Relaxed structures: NbN

In NbN, one Nb atom in 24 was replaced by Co or Ga. All runs used one cell of 48 atoms, in which the atoms and the lattice relaxed.

Co substituting for Nb in NbN (P63/mmc), 1 in 24, spin-polarized, relaxed in r2SCAN:
{"group": "R32", "cell": {"a": 10.281, "c": 16.673}, "sites": [["Co", "3a", 0, 0, 0], ["N", "18f", 0.0001, 0.3329, 0.25], ["N", "18f", 0.0003, 0.834, 0.7505], ["N", "18f", 0.0004, 0.8318, 0.0835], ["N", "18f", 0.0004, 0.8341, 0.5839], ["Nb", "6c", 0, 0, 0.3327], ["Nb", "9d", 0, 0.4999, 0], ["Nb", "9e", 0, 0.1666, 0.5], ["Nb", "9e", 0, 0.6673, 0.5], ["Nb", "18f", 0.0003, 0.167, 0.8349], ["Nb", "18f", 0.0019, 0.5018, 0.6665]]}

Co substituting for Nb in NbN (P63/mmc), 1 in 24, spin-polarized, relaxed in PBEsol:
{"group": "R32", "cell": {"a": 10.239, "c": 16.457}, "sites": [["Co", "3b", 0, 0, 0.5], ["N", "18f", 0.0001, 0.3327, 0.7501], ["N", "18f", 0.0002, 0.8338, 0.2505], ["N", "18f", 0.0004, 0.8341, 0.0839], ["N", "18f", 0.0004, 0.8321, 0.5836], ["Nb", "6c", 0, 0, 0.1673], ["Nb", "9d", 0, 0.1666, 0], ["Nb", "9d", 0, 0.6673, 0], ["Nb", "9e", 0, 0.5, 0.5], ["Nb", "18f", 0.0003, 0.1668, 0.3349], ["Nb", "18f", 0.0028, 0.5022, 0.1665]]}

Co substituting for Nb in NbN (P63/mmc), 1 in 24, spin-polarized, relaxed in r2SCAN+rVV10:
{"group": "R32", "cell": {"a": 10.262, "c": 16.642}, "sites": [["Co", "3a", 0, 0, 0], ["N", "18f", 0.0001, 0.3329, 0.25], ["N", "18f", 0.0003, 0.834, 0.7505], ["N", "18f", 0.0004, 0.832, 0.0835], ["N", "18f", 0.0005, 0.8341, 0.5839], ["Nb", "6c", 0, 0, 0.3327], ["Nb", "9d", 0, 0.4999, 0], ["Nb", "9e", 0, 0.1666, 0.5], ["Nb", "9e", 0, 0.6672, 0.5], ["Nb", "18f", 0.0003, 0.1669, 0.8349], ["Nb", "18f", 0.002, 0.5018, 0.6665]]}

Ga substituting for Nb in NbN (P63/mmc), 1 in 24, relaxed in r2SCAN:
{"group": "R32", "cell": {"a": 10.283, "c": 16.755}, "sites": [["Ga", "3b", 0, 0, 0.5], ["N", "18f", 0, 0.8341, 0.0838], ["N", "18f", 0.0001, 0.8307, 0.5871], ["N", "18f", 0.0002, 0.3328, 0.5834], ["N", "18f", 0.0003, 0.8335, 0.7508], ["Nb", "6c", 0, 0, 0.1666], ["Nb", "9d", 0, 0.1669, 0], ["Nb", "9d", 0, 0.6679, 0], ["Nb", "9e", 0, 0.4999, 0.5], ["Nb", "18f", 0.0005, 0.1669, 0.3331], ["Nb", "18f", 0.0032, 0.5011, 0.1667]]}

Ga substituting for Nb in NbN (P63/mmc), 1 in 24, relaxed in PBEsol:
{"group": "R32", "cell": {"a": 10.244, "c": 16.548}, "sites": [["Ga", "3b", 0, 0, 0.5], ["N", "18f", 0.0001, 0.8305, 0.587], ["N", "18f", 0.0001, 0.8342, 0.0838], ["N", "18f", 0.0002, 0.3328, 0.5834], ["N", "18f", 0.0003, 0.8334, 0.7507], ["Nb", "6c", 0, 0, 0.1667], ["Nb", "9d", 0, 0.1669, 0], ["Nb", "9d", 0, 0.6681, 0], ["Nb", "9e", 0, 0.4999, 0.5], ["Nb", "18f", 0.0005, 0.1669, 0.3331], ["Nb", "18f", 0.0029, 0.5011, 0.1667]]}

Ga substituting for Nb in NbN (P63/mmc), 1 in 24, relaxed in r2SCAN+rVV10:
{"group": "R32", "cell": {"a": 10.264, "c": 16.721}, "sites": [["Ga", "3a", 0, 0, 0], ["N", "18f", 0, 0.8341, 0.5838], ["N", "18f", 0.0001, 0.8311, 0.0868], ["N", "18f", 0.0002, 0.3329, 0.0834], ["N", "18f", 0.0003, 0.8335, 0.2508], ["Nb", "6c", 0, 0, 0.3334], ["Nb", "9d", 0, 0.4999, 0], ["Nb", "9e", 0, 0.1669, 0.5], ["Nb", "9e", 0, 0.6678, 0.5], ["Nb", "18f", 0.0005, 0.1669, 0.8331], ["Nb", "18f", 0.0031, 0.5011, 0.6667]]}
